Relaxed structures: Ti3Te5Se

In Ti3Te5Se, every Ti atom was replaced by Mo, Sn or Hf. Each began in the structure of Ti3Te5Se, and the atoms and the lattice relaxed within its symmetry.

Ti3Te5Se (R3), relaxed in rVV10 (our DFT code):
{"group": "R3", "cell": {"a": 6.566, "c": 19.667}, "sites": [["Se", "3a", 0, 0, 0.2568], ["Te", "3a", 0, 0, 0.5778], ["Te", "3a", 0, 0, 0.9117], ["Te", "9b", 0.0063, 0.6713, 0.7537], ["Ti", "9b", 0.0011, 0.3241, 0.3308]]}

Ti3Te5Se (R3), relaxed in r2SCAN+rVV10 (our DFT code):
{"group": "R3", "cell": {"a": 6.493, "c": 19.669}, "sites": [["Se", "3a", 0, 0, 0.4083], ["Te", "3a", 0, 0, 0.0877], ["Te", "3a", 0, 0, 0.7539], ["Te", "9b", 0.0014, 0.662, 0.2476], ["Ti", "9b", 0.0094, 0.3419, 0.0025]]}

Ti3Te5Se (R3), relaxed in optB88-vdW (CP2K):
{"group": "R3", "cell": {"a": 6.565, "c": 19.959}, "sites": [["Se", "3a", 0, 0, 0.2584], ["Te", "3a", 0, 0, 0.5799], ["Te", "3a", 0, 0, 0.9137], ["Te", "9b", 0.0056, 0.6708, 0.7517], ["Ti", "9b", 0.0008, 0.325, 0.331]]}

Mo3Te5Se (R3), relaxed in r2SCAN+rVV10 (our DFT code):
{"group": "R3", "cell": {"a": 6.133, "c": 20.983}, "sites": [["Mo", "9b", 0.0063, 0.3982, 0.9971], ["Se", "3a", 0, 0, 0.2498], ["Te", "3a", 0, 0, 0.5736], ["Te", "3a", 0, 0, 0.9315], ["Te", "9b", 0.0258, 0.6697, 0.7513]]}

Hf3Te5Se (R3), relaxed in r2SCAN+rVV10 (our DFT code):
{"group": "R3", "cell": {"a": 6.821, "c": 20.166}, "sites": [["Hf", "9b", 0.007, 0.3399, 0.0021], ["Se", "3a", 0, 0, 0.4082], ["Te", "3a", 0, 0, 0.0885], ["Te", "3a", 0, 0, 0.7549], ["Te", "9b", 0.001, 0.6628, 0.2474]]}

Hf3Te5Se (R3), relaxed in optB88-vdW (CP2K):
{"group": "R3", "cell": {"a": 6.866, "c": 20.457}, "sites": [["Hf", "9b", 0.0064, 0.3396, 0.002], ["Se", "3a", 0, 0, 0.4084], ["Te", "3a", 0, 0, 0.088], ["Te", "3a", 0, 0, 0.7545], ["Te", "9b", 0.0012, 0.6633, 0.2477]]}

Hf3Te5Se (R3), held on the lattice of Ti3Te5Se, relaxed in rVV10 (our DFT code):
{"group": "R3", "cell": {"a": 6.566, "c": 19.661}, "sites": [["Hf", "9b", 0.0013, 0.3277, 0.3313], ["Se", "3a", 0, 0, 0.2505], ["Te", "3a", 0, 0, 0.5716], ["Te", "3a", 0, 0, 0.9056], ["Te", "9b", 0.0052, 0.6694, 0.7595]]}

Hf3Te5Se (R3), held on the lattice of Ti3Te5Se, relaxed in r2SCAN+rVV10 (our DFT code):
{"group": "R3", "cell": {"a": 6.493, "c": 19.665}, "sites": [["Hf", "9b", 0.0062, 0.3386, 0.0021], ["Se", "3a", 0, 0, 0.4143], ["Te", "3a", 0, 0, 0.0939], ["Te", "3a", 0, 0, 0.7601], ["Te", "9b", 0.0019, 0.664, 0.2419]]}
